Relaxed structures: InGaAsSb

In InGaAsSb, every As atom was replaced by N or P. Each began in the structure of InGaAsSb, and the atoms and the lattice relaxed within its symmetry.

InGaNSb (Pmm2), unstable to distortion according to a learned potential, relaxed in PBEsol (VASP):
{"group": "Pmm2", "cell": {"a": 3.247, "b": 4.249, "c": 6.019}, "sites": [["Ga", "1c", 0.5, 0, 0.8191], ["In", "1b", 0, 0.5, 0.1319], ["N", "1a", 0, 0, 0.9971], ["Sb", "1d", 0.5, 0.5, 0.5519]]}
